Relaxed structures: SmAgPb

Shear strain was applied to SmAgPb between [1-100] and [0001]. The strain is the decrease of the right angle between them, in hundredths of a radian. Only the atoms relaxed in the strained cells.

SmAgPb (P63mc), spin-polarized, relaxed in PBEsol (our DFT code):
{"group": "P6_3mc", "cell": {"a": 4.888, "c": 7.385}, "sites": [["Ag", "2b", "1/3", "2/3", 0.8021], ["Pb", "2b", "1/3", "2/3", 0.2385], ["Sm", "2a", 0, 0, 0.0133]]}

SmAgPb (P63mc), spin-polarized, relaxed in r2SCAN (VASP):
{"group": "P6_3mc", "cell": {"a": 4.886, "c": 7.767}, "sites": [["Ag", "2b", "1/3", "2/3", 0.81], ["Pb", "2b", "1/3", "2/3", 0.2324], ["Sm", "2a", 0, 0, 0.0115]]}

SmAgPb (P63mc), +0.75% shear strain between [1-100] and [0001], spin-polarized, relaxed in PBEsol (our DFT code):
{"group": "Cm", "cell": {"a": 8.467, "b": 4.889, "c": 7.385, "beta": 90.43}, "sites": [["Ag", "2a", 0.1667, 0.5, 0.6987], ["Ag", "2a", 0.3333, 0, 0.1987], ["Pb", "2a", 0.1666, 0.5, 0.2608], ["Pb", "2a", 0.3333, 0, 0.7608], ["Sm", "2a", 0, 0, 0.4867], ["Sm", "2a", 0.5, 0.5, 0.9867]]}

SmAgPb (P63mc), +1.5% shear strain between [1-100] and [0001], spin-polarized, relaxed in PBEsol (our DFT code):
{"group": "Cm", "cell": {"a": 8.467, "b": 4.889, "c": 7.385, "beta": 90.86}, "sites": [["Ag", "2a", 0.1667, 0.5, 0.6987], ["Ag", "2a", 0.3333, 0, 0.1987], ["Pb", "2a", 0.1666, 0.5, 0.2608], ["Pb", "2a", 0.3334, 0, 0.7608], ["Sm", "2a", 0, 0, 0.4867], ["Sm", "2a", 0.5, 0.5, 0.9867]]}

SmAgPb (P63mc), +2.25% shear strain between [1-100] and [0001], spin-polarized, relaxed in PBEsol (our DFT code):
{"group": "Cm", "cell": {"a": 8.468, "b": 4.889, "c": 7.386, "beta": 91.29}, "sites": [["Ag", "2a", 0.1667, 0.5, 0.6982], ["Ag", "2a", 0.3333, 0, 0.1986], ["Pb", "2a", 0.1665, 0.5, 0.2611], ["Pb", "2a", 0.3334, 0, 0.7611], ["Sm", "2a", 0, 0, 0.4866], ["Sm", "2a", 0.5, 0.5, 0.9868]]}
